Orthorhombic Pd4Ag2Hg from first principles

Pd4Ag2Hg was derived from Pd4Ag3 (Immm) by replacing 33.3% of the Ag by Hg in an ordered pattern.

Structure relaxed by r2SCAN in our DFT code. Relaxed separately: the hybrid HSE06 (our DFT code), PBEsol (our DFT code) and the machine-learned potential SevenNet-l3i5.

Computing times, on virtual CPUs of a shared AMD EPYC server
Method | k-points | One run
r2SCAN (our DFT code) | 14×14×14 | 2.4 min on 2 CPUs
PBEsol (our DFT code) | 14×14×14 | 77 s on 2 CPUs
OFR2 (VASP) | 14×14×14 | not given
r2SCAN+SOC (our DFT code) | 14×14×14 | 98 s on 12 CPUs
HSE06 (our DFT code) | 11×11×11 | 66 s on 16 CPUs
SevenNet-l3i5 | n/a | under 1 s on 1 CPU
One run is the wall time to compute the 7-atom cell from scratch, at fixed geometry with those k-points, plus any analysis of its bands, orbitals and charges, which differs between methods.

HSE06 tends to make a metal's bands too wide and its moments too large, so a GGA is often nearer to measurement. The density of states is a broadened average over interpolated bands, and can be 20% or more from the value at the Fermi level itself.

{"space_group": "Immm (No. 71)", "abc_angstrom": [2.948, 3.811, 20.281], "angles": [90, 90, 90], "sites": [["Pd", "4i", 0, 0, 0.2843], ["Pd", "4i", 0, 0, 0.4268], ["Hg", "2a", 0, 0, 0], ["Ag", "4i", 0, 0, 0.1459]]}

Formation energy (eV/atom): r2SCAN gives −0.115, HSE06 gives −0.194, PBEsol gives −0.097, SevenNet-l3i5 gives −0.098
Volume per atom (Å³): r2SCAN gives 16.28, HSE06 gives 16.43, PBEsol gives 15.78, SevenNet-l3i5 gives 16.93
Bulk modulus (GPa): r2SCAN gives 141, PBEsol gives 160, SevenNet-l3i5 gives 127
Density of states within 0.4 eV of E_F (states/eV per atom): r2SCAN gives 0.67, HSE06 gives 0.37, PBEsol gives 0.75
Shear modulus (GPa): r2SCAN gives 41, PBEsol gives 47, SevenNet-l3i5 gives 35
Debye temperature from elasticity (K): r2SCAN gives 242, PBEsol gives 259, SevenNet-l3i5 gives 225

It has no band gap in r2SCAN, and the states at the Fermi level are mainly Pd d. It has none in HSE06 either.

At 0 K, PBEsol finds no imaginary vibration at the zone centre. Its r2SCAN energy of mixing from Pd4Ag3 and Pd4Hg3 in the Immm structure is −5 meV/atom.